Relaxed structures: Cd2SeTe

Films of Cd2SeTe with (11-20) faces were cut to different thicknesses. Each has the bulk's composition, and bare surfaces. The in-plane lattice was held at the bulk's, and all atoms relaxed.

Cd2SeTe (P3m1), relaxed in PBE (GPAW):
{"group": "P3m1", "cell": {"a": 4.518, "c": 7.395}, "sites": [["Cd", "1b", "1/3", "2/3", 0.015], ["Cd", "1c", "2/3", "1/3", 0.4856], ["Se", "1b", "1/3", "2/3", 0.3773], ["Te", "1c", "2/3", "1/3", 0.8721]]}

The (11-20) surface of Cd2SeTe (P3m1), 4.5 Å film, relaxed in PBE (GPAW):
8
Lattice="7.3931 0 0 0 7.8255 0 0 0 15.2685" pbc="T T F"
Te 1.051 6.575 6.141
Se 4.765 1.252 6.45
Cd 3.602 6.862 7.235
Cd 7.217 0.962 7.321
Cd 7.217 4.875 7.947
Cd 3.602 2.949 8.034
Se 4.765 5.165 8.819
Te 1.051 2.663 9.127

The (11-20) surface of Cd2SeTe (P3m1), 4.5 Å film, relaxed in LDA (SIESTA):
8
Lattice="7.2088 0 0 0 7.6256 0 0 0 15.2685" pbc="T T F"
Te 1.03 6.408 6.137
Se 4.645 1.22 6.409
Cd 7.029 0.935 7.346
Cd 3.516 6.688 7.274
Cd 7.029 4.747 7.923
Cd 3.516 2.876 7.994
Se 4.645 5.033 8.859
Te 1.03 2.595 9.131

The (11-20) surface of Cd2SeTe (P3m1), 6.8 Å film, relaxed in PBE (GPAW):
12
Lattice="7.3931 0 0 0 7.8255 0 0 0 17.537" pbc="T T F"
Te 0.969 6.32 6.24
Se 4.663 1.418 6.462
Cd 7.163 0.884 6.937
Cd 3.558 6.948 7.018
Te 1.043 2.617 8.769
Cd 3.97 2.588 8.769
Cd 0.075 5.342 8.769
Se 4.717 5.265 8.769
Cd 3.558 6.948 10.519
Cd 7.163 0.884 10.6
Se 4.663 1.418 11.075
Te 0.969 6.32 11.297

The (11-20) surface of Cd2SeTe (P3m1), 6.8 Å film, relaxed in LDA (SIESTA):
12
Lattice="7.2088 0 0 0 7.6256 0 0 0 17.537" pbc="T T F"
Te 0.943 6.122 6.275
Se 4.538 1.416 6.485
Cd 6.972 0.832 7.024
Cd 3.465 6.792 7.092
Cd 3.889 2.505 8.769
Te 1.033 2.568 8.769
Se 4.614 5.116 8.769
Cd 0.08 5.241 8.769
Cd 3.465 6.792 10.445
Cd 6.972 0.832 10.514
Se 4.538 1.416 11.052
Te 0.943 6.122 11.262

The (11-20) surface of Cd2SeTe (P3m1), 9.1 Å film, relaxed in PBE (GPAW):
16
Lattice="7.3931 0 0 0 7.8255 0 0 0 19.8055" pbc="T T F"
Te 0.968 6.387 6.138
Se 4.649 1.361 6.512
Cd 7.14 0.863 7.067
Cd 3.5 6.927 7.14
Cd 0.011 5.288 8.552
Cd 3.904 2.615 8.717
Se 4.697 5.238 8.809
Te 1.007 2.623 8.85
Se 4.697 1.325 10.996
Te 1.007 6.536 10.955
Cd 3.904 6.527 11.089
Cd 0.011 1.375 11.253
Cd 3.5 3.014 12.666
Cd 7.14 4.776 12.738
Se 4.649 5.274 13.293
Te 0.968 2.474 13.667

The (11-20) surface of Cd2SeTe (P3m1), 9.1 Å film, relaxed in LDA (SIESTA):
16
Lattice="7.2088 0 0 0 7.6256 0 0 0 19.8055" pbc="T T F"
Te 0.945 6.22 6.182
Se 4.525 1.337 6.559
Cd 6.943 0.807 7.215
Cd 3.391 6.77 7.273
Cd 0.017 5.175 8.553
Cd 3.821 2.533 8.74
Te 0.995 2.575 8.912
Se 4.594 5.085 8.858
Se 4.594 1.273 10.948
Te 0.995 6.388 10.894
Cd 3.821 6.345 11.065
Cd 0.017 1.362 11.252
Cd 3.391 2.958 12.533
Cd 6.943 4.62 12.591
Se 4.525 5.15 13.246
Te 0.945 2.407 13.624
